Monoclinic LaLuO3 from first principles

The starting structure is that of La2O3 (P-3m1), with 1/2 of the La replaced by Lu in one ordered arrangement.

We optimised the atoms and lattice with plane-wave PBE in VASP, keeping the symmetry. For comparison we relaxed it with the machine-learned potential MACE-MPA-0.

Computing times, on virtual CPUs of a shared server
Method | k-points | One run
PBE (VASP) | 7×5×7 | 3.5 min on 4 CPUs
MACE-MPA-0 | n/a | under 1 s on 1 CPU
One run is the wall time to compute the 10-atom cell from scratch, at fixed geometry with those k-points, plus any analysis of its bands, orbitals and charges, which differs between methods.

A machine-learned potential finds that this structure, once disturbed, distorts and gains at least 19 meV per atom. PBE (VASP): With the Lu_3 pseudopotential, Lu's bonds to O and F come out up to about 1% shorter than in all-electron runs with the same functional, and volumes up to 4% smaller.

The crystal is monoclinic (C2/m). Its primitive cell in fractional coordinates:
a, b, c = 3.841, 6.438, 6.987 Å; α, β, γ = 115.55°, 105.95°, 90°
O 0.6766 0.9865 0.3532
O 0.3234 0.0135 0.6468
O 0 0 0
O 0.18 0.535 0.3599
O 0.82 0.465 0.6401
O 0.5 0.5 0
La 0.3835 0.7027 0.767
La 0.6165 0.2973 0.233
Lu 0.8631 0.1883 0.7261
Lu 0.1369 0.8117 0.2739

La has 7 O at 2.36 to 2.67 Å; Lu has 7 O at 2.10 to 2.79 Å.

Property | PBE | MACE-MPA-0
Band gap (eV) | 3.89 | n/a
Formation energy (eV/atom) | −3.490 | −3.633
Volume per atom (Å³) | 14.85 | 14.80
Bulk modulus (GPa) | n/a | 119
Harmonic-mean electron mass (m_e) | 1.317 | n/a

In PBE the gap is indirect; the valence edge is mainly O p; the conduction edge is mainly La d and La f.

At 0 K, MACE-MPA-0 finds it unstable, with imaginary vibration at the zone centre (down to 103i cm⁻¹).